Computed properties of Ti4In5AgAl6 (Fmmm)

This crystal was derived from Ti2Zn3Al3 (Pmmm) by replacing Zn by Ag, then replacing 83.3% of the Ag by In in an ordered pattern.

The geometry is from r2SCAN (VASP, 450 eV cutoff) under symmetry constraints. Values from PBEsol (VASP) and the machine-learned potential MACE-MPA-0 follow a separate relaxation.

Computing times, on virtual CPUs of a shared AMD EPYC server
Method | k-points | One run
r2SCAN (VASP) | 6×6×6 | not given
PBEsol (VASP) | 6×6×6 | not given
MACE-MPA-0 | n/a | under 1 s on 1 CPU
PBEsol+DMFT (w2dynamics) | 6×6×6 | 13 min on 8 CPUs
One run is the wall time to compute the 16-atom cell from scratch, at fixed geometry with those k-points, plus any analysis of its bands, orbitals and charges, which differs between methods. DMFT's k-points and times are for primitive cells, which can have fewer atoms, and one run covers its bands and all the iterations of its loop.

The density of states is a broadened average over interpolated bands, and can be 20% or more from the value at the Fermi level itself.

The crystal is orthorhombic (Fmmm). Its primitive cell in extended XYZ format, in Å:
16
Lattice="-4.127 4.1701 0 -4.127 -4.1701 0 4.127 0 8.2548" pbc="T T T"
Al -6.19 0 0
Al -2.063 0 0
Al 2.063 0 4.127
Al -2.063 0 4.127
Al -4.127 -2.085 4.109
Al 0 -2.085 4.146
Ti 0 0.048 2.176
Ti -4.127 -0.048 2.176
Ti 0 -0.048 6.079
Ti -4.127 0.048 6.079
In -4.127 -2.085 0
In -1.987 -2.085 2.087
In -2.14 2.085 2.087
In -2.14 -2.085 6.168
In -1.987 2.085 6.168
Ag -4.127 2.085 0

At 0 K, MACE-MPA-0 finds no imaginary vibration in a supercell of 64 atoms. Its r2SCAN energy of mixing from Ti2Ag3Al3 and Ti2In3Al3 in the Pmmm structure is −52 meV/atom.

Method | Formation energy (eV/atom) | Volume per atom (Å³) | Bulk modulus (GPa) | Density of states within 0.4 eV of E_F (states/eV per atom)
r2SCAN | −0.215 | 17.76 | n/a | 0.48
PBEsol | −0.209 | 17.47 | n/a | 0.55
MACE-MPA-0 | −0.163 | 17.84 | 84 | n/a

It has no band gap in r2SCAN, and the states at the Fermi level are mainly Ti d. Dynamical mean-field theory (PBEsol+DMFT in w2dynamics; U = 3.7 eV and J = 0.57 eV on Ti d) describes the paramagnet at 600 K. Such results depend on U and J. The paramagnet is a Fermi liquid. It has a mass enhancement of 1.2 and no large unscreened d moment.